Relaxed structures: Fe5Ni4Si3

The Fe and Ni atoms of Fe5Ni4Si3 were arranged in different patterns on the sites that they share. All patterns used one cell of 12 atoms with 9 of these sites, and the atoms and the lattice relaxed.

Fe5Ni4Si3 (Imm2), Imm2 order with 67% unlike pairs, spin-polarized, unstable to distortion according to a learned potential, relaxed in PBEsol:
{"group": "Imm2", "cell": {"a": 3.94, "b": 11.811, "c": 5.57}, "sites": [["Fe", "2a", 0, 0, 0.0007], ["Fe", "4d", 0, 0.1653, 0.75], ["Fe", "4d", 0, 0.3335, 0.9992], ["Ni", "2b", 0, 0.5, 0.252], ["Ni", "2b", 0, 0.5, 0.7493], ["Ni", "4d", 0, 0.1694, 0.2495], ["Si", "2a", 0, 0, 0.4975], ["Si", "4d", 0, 0.3334, 0.5016]]}

Fe5Ni4Si3 (Imm2), Imm2 order with 83% unlike pairs, spin-polarized, relaxed in PBEsol:
{"group": "Imm2", "cell": {"a": 3.894, "b": 11.679, "c": 5.523}, "sites": [["Fe", "2a", 0, 0, 0.7442], ["Fe", "4d", 0, 0.3338, 0.2496], ["Fe", "4d", 0, 0.3342, 0.7502], ["Ni", "2a", 0, 0, 0.247], ["Ni", "2b", 0, 0.5, 0.9982], ["Ni", "4d", 0, 0.1669, 0.9983], ["Si", "2b", 0, 0.5, 0.4977], ["Si", "4d", 0, 0.168, 0.499]]}

Fe5Ni4Si3 (Imm2), Imm2 order with 50% unlike pairs, spin-polarized, relaxed in PBEsol:
{"group": "Imm2", "cell": {"a": 3.947, "b": 11.876, "c": 5.423}, "sites": [["Fe", "2a", 0, 0, 0.2442], ["Fe", "2a", 0, 0, 0.7493], ["Fe", "2b", 0, 0.5, 0.013], ["Fe", "4d", 0, 0.3304, 0.2532], ["Ni", "4d", 0, 0.1674, 0], ["Ni", "4d", 0, 0.3349, 0.7523], ["Si", "2b", 0, 0.5, 0.5003], ["Si", "4d", 0, 0.1656, 0.5002]]}
